Trigonal GdB3C3 from first principles

GdB3C3 was modelled from LaB3C3 (R3m; itself made from LaB6 by substitution) by replacing La by Gd.

Method
VASP relaxed the cell in PBEsol, with PBE PAW potentials (B, C, Gd), a 520 eV cutoff, Gaussian smearing of 0.1 eV. A copy was also relaxed with the machine-learned potential PET-OMat-S and r2SCAN (our DFT code).

Computing times, on virtual CPUs of a shared Intel Xeon (Granite Rapids) server
Method | k-points | One run
PBEsol (VASP) | 10×10×10 | not given
r2SCAN (our DFT code) | 10×10×10 | 89 s on 4 CPUs
PET-OMat-S | n/a | under 1 s on 1 CPU
One run is the wall time to compute the 7-atom cell from scratch, at fixed geometry with those k-points, plus any analysis of its bands, orbitals and charges, which differs between methods.

The cell's proportions changed by 76% as it relaxed. A machine-learned potential finds that this structure, once disturbed, distorts and gains at least 17 meV per atom. The formation energy's elemental references include diamond-cubic C. PBEsol: Without U the 4f levels lie too near the Fermi level. r2SCAN: Without U the 4f levels lie too near the Fermi level. The spins were started parallel, and another order may lie lower.

Properties
Property | PBEsol | PET-OMat-S | r2SCAN
Band gap (eV) | 0.39 | n/a | 0.53
Formation energy (eV/atom) | −0.119 | −0.121 | −0.197
Spin moment per atom (μB) | 1.00 | n/a | 1.00
Volume per atom (Å³) | 9.76 | 9.97 | 9.96

In PBEsol the valence edge is mainly C p and B p; the conduction edge is mainly Gd f and B p.

Stability
At 0 K, PET-OMat-S finds no imaginary vibration in a supercell of 56 atoms.

Structure
The crystal is trigonal (R3m). Its primitive cell in fractional coordinates:
a, b, c = 4.507, 4.507, 4.507 Å; α, β, γ = 110.27°, 110.27°, 110.27°
B 0.4251 0.7889 0.4251
B 0.4251 0.4251 0.7889
B 0.7889 0.4251 0.4251
C 0.5726 0.2034 0.5726
C 0.5726 0.5726 0.2034
C 0.2034 0.5726 0.5726
Gd 0.0124 0.0124 0.0124